Relaxed structures: ScTaRuIr

In ScTaRuIr, one Ta atom in 8 was replaced by Zr, Mo or Hf. All runs used one cell of 32 atoms, in which the atoms and the lattice relaxed.

ScTaRuIr (F-43m), relaxed in r2SCAN:
{"group": "F-43m", "cell": {"a": 6.359}, "sites": [["Ir", "4c", 0.25, 0.25, 0.25], ["Ru", "4d", 0.25, 0.25, 0.75], ["Sc", "4a", 0, 0, 0], ["Ta", "4b", 0, 0, 0.5]]}

Zr substituting for Ta in ScTaRuIr (F-43m), 1 in 8, relaxed in r2SCAN:
{"group": "F-43m", "cell": {"a": 12.749}, "sites": [["Ir", "16e", 0.1228, 0.1228, 0.8772], ["Ir", "16e", 0.1255, 0.1255, 0.3745], ["Ru", "16e", 0.1226, 0.1226, 0.6226], ["Ru", "16e", 0.1253, 0.1253, 0.1253], ["Sc", "4a", 0, 0, 0], ["Sc", "4b", 0, 0, 0.5], ["Sc", "24g", 0.0003, 0.25, 0.25], ["Ta", "4c", 0.25, 0.25, 0.25], ["Ta", "24f", 0, 0, 0.2502], ["Zr", "4d", 0.25, 0.25, 0.75]]}

Mo substituting for Ta in ScTaRuIr (F-43m), 1 in 8, relaxed in r2SCAN:
{"group": "F-43m", "cell": {"a": 12.705}, "sites": [["Ir", "16e", 0.1211, 0.1211, 0.8789], ["Ir", "16e", 0.1266, 0.1266, 0.3734], ["Mo", "4d", 0.25, 0.25, 0.75], ["Ru", "16e", 0.122, 0.122, 0.622], ["Ru", "16e", 0.1261, 0.1261, 0.1261], ["Sc", "4a", 0, 0, 0], ["Sc", "4b", 0, 0, 0.5], ["Sc", "24g", 0.0071, 0.25, 0.75], ["Ta", "4c", 0.25, 0.25, 0.25], ["Ta", "24f", 0, 0, 0.2503]]}

Hf substituting for Ta in ScTaRuIr (F-43m), 1 in 8, relaxed in r2SCAN:
{"group": "F-43m", "cell": {"a": 12.74}, "sites": [["Hf", "4d", 0.25, 0.25, 0.75], ["Ir", "16e", 0.1235, 0.1235, 0.8765], ["Ir", "16e", 0.1254, 0.1254, 0.3746], ["Ru", "16e", 0.1231, 0.1231, 0.6231], ["Ru", "16e", 0.1251, 0.1251, 0.1251], ["Sc", "4a", 0, 0, 0], ["Sc", "4b", 0, 0, 0.5], ["Sc", "24g", 0.0002, 0.25, 0.25], ["Ta", "4c", 0.25, 0.25, 0.25], ["Ta", "24f", 0, 0, 0.2502]]}
